Relaxed structures: Hf2CS

In Hf2CS, one S atom in 7 was replaced by P or Br. All runs used one cell of 28 atoms, in which the atoms and the lattice relaxed.

Hf2CS (R-3m), relaxed in PBE (VASP):
{"group": "R-3m", "cell": {"a": 3.407, "c": 18.022}, "sites": [["C", "3a", 0, 0, 0], ["Hf", "6c", 0, 0, 0.2682], ["S", "3b", 0, 0, 0.5]]}

P substituting for S in Hf2CS (R-3m), 1 in 7, relaxed in PBE (VASP):
{"group": "R-3", "cell": {"a": 9.026, "c": 17.992}, "sites": [["C", "3b", 0, 0, 0.5], ["C", "18f", 0.0479, 0.2382, 0.1669], ["Hf", "6c", 0, 0, 0.2317], ["Hf", "18f", 0.0481, 0.2388, 0.435], ["Hf", "18f", 0.0484, 0.2355, 0.9], ["P", "3a", 0, 0, 0], ["S", "18f", 0.0454, 0.2355, 0.6666]]}

Br substituting for S in Hf2CS (R-3m), 1 in 7, relaxed in PBE (VASP):
{"group": "R-3", "cell": {"a": 9.03, "c": 18.273}, "sites": [["Br", "3a", 0, 0, 0], ["C", "3b", 0, 0, 0.5], ["C", "18f", 0.0497, 0.2373, 0.1659], ["Hf", "6c", 0, 0, 0.2308], ["Hf", "18f", 0.0458, 0.2363, 0.4348], ["Hf", "18f", 0.0478, 0.2463, 0.8951], ["S", "18f", 0.0492, 0.2407, 0.6665]]}
